Crystal record: NiPtAg2Ru4 (P4/mmm)

This crystal was modelled from PtAgCu2 (P4/mmm; itself made from PtCu3 by substitution) by making a 2 + 2 superlattice of Pt and Ni (001) planes, then replacing Cu by Ru.

How was it computed?
Structure relaxed by PBEsol in a DFT program. Relaxed separately: the machine-learned potential PET-OMat-S.

Computing times, on virtual CPUs of a shared Intel Xeon (Granite Rapids) server
Method | k-points | One run
PBEsol | 8×8×3 | 90 s on 2 CPUs
r2SCAN | 8×8×3 | 1.8 min on 1 CPU
PET-OMat-S | n/a | under 1 s on 1 CPU
One run is the wall time to compute the 16-atom cell from scratch, at fixed geometry with those k-points, plus any analysis of its bands, orbitals and charges, which differs between methods.

A machine-learned potential finds that this structure, once disturbed, distorts and gains at least 226 meV per atom. The density of states is a broadened average over interpolated bands, and can be 20% or more from the value at the Fermi level itself. The properties listed below are for a state with no moment on Ni.

What does the calculation predict?
Method | Formation energy (eV/atom) | Volume per atom (Å³) | Density of states within 0.4 eV of E_F (states/eV per atom)
PBEsol | 0.640 | 14.17 | 1.53
PET-OMat-S | 0.624 | 14.81 | n/a

It has no band gap in PBEsol, and the states at the Fermi level are mainly Ru d.

What is known of its stability?
At 0 K, PET-OMat-S finds it unstable, with imaginary vibration at the zone centre (down to 100i cm⁻¹). In PBEsol it is unstable against its elements.

Where are the atoms?
data_NiPtAg2Ru4
_symmetry_space_group_name_H-M 'P4/mmm'
_symmetry_Int_Tables_number 123
_cell_length_a 4.595
_cell_length_b 4.595
_cell_length_c 10.74
_cell_angle_alpha 90
_cell_angle_beta 90
_cell_angle_gamma 90
loop_
_atom_site_label
_atom_site_fract_x
_atom_site_fract_y
_atom_site_fract_z
Ru1 0 0.5 0
Ru2 0 0.5 0.2425
Ru3 0 0.5 0.5
Ag1 0.5 0.5 0.1228
Ag2 0.5 0.5 0.3727
Ni1 0 0 0.1204
Pt1 0 0 0.3698